Relaxed structures: Tl3Al3P3SbAs2

Hydrostatic pressure was applied to Tl3Al3P3SbAs2. The atoms and the lattice relaxed at each pressure.

Tl3Al3P3SbAs2 (P31m), at 2 GPa, relaxed in PBEsol (GPAW):
{"group": "P31m", "cell": {"a": 7.154, "c": 6.772}, "sites": [["Al", "3c", 0, 0.3516, 0.4905], ["As", "2b", "1/3", "2/3", 0.6079], ["P", "3c", 0, 0.3386, 0.1434], ["Sb", "1a", 0, 0, 0.6099], ["Tl", "1a", 0, 0, 0.0222], ["Tl", "2b", "1/3", "2/3", 0.0003]]}

Tl3Al3P3SbAs2 (P31m), at 4 GPa, relaxed in PBEsol (GPAW):
{"group": "P31m", "cell": {"a": 7.088, "c": 6.715}, "sites": [["Al", "3c", 0, 0.3517, 0.4908], ["As", "2b", "1/3", "2/3", 0.6081], ["P", "3c", 0, 0.3388, 0.1434], ["Sb", "1a", 0, 0, 0.61], ["Tl", "1a", 0, 0, 0.0222], ["Tl", "2b", "1/3", "2/3", 0.9995]]}

Tl3Al3P3SbAs2 (P31m), at 8 GPa, relaxed in PBEsol (GPAW):
{"group": "P31m", "cell": {"a": 6.975, "c": 6.622}, "sites": [["Al", "3c", 0, 0.3518, 0.4912], ["As", "2b", "1/3", "2/3", 0.6083], ["P", "3c", 0, 0.339, 0.1437], ["Sb", "1a", 0, 0, 0.6103], ["Tl", "1a", 0, 0, 0.0221], ["Tl", "2b", "1/3", "2/3", 0.9982]]}
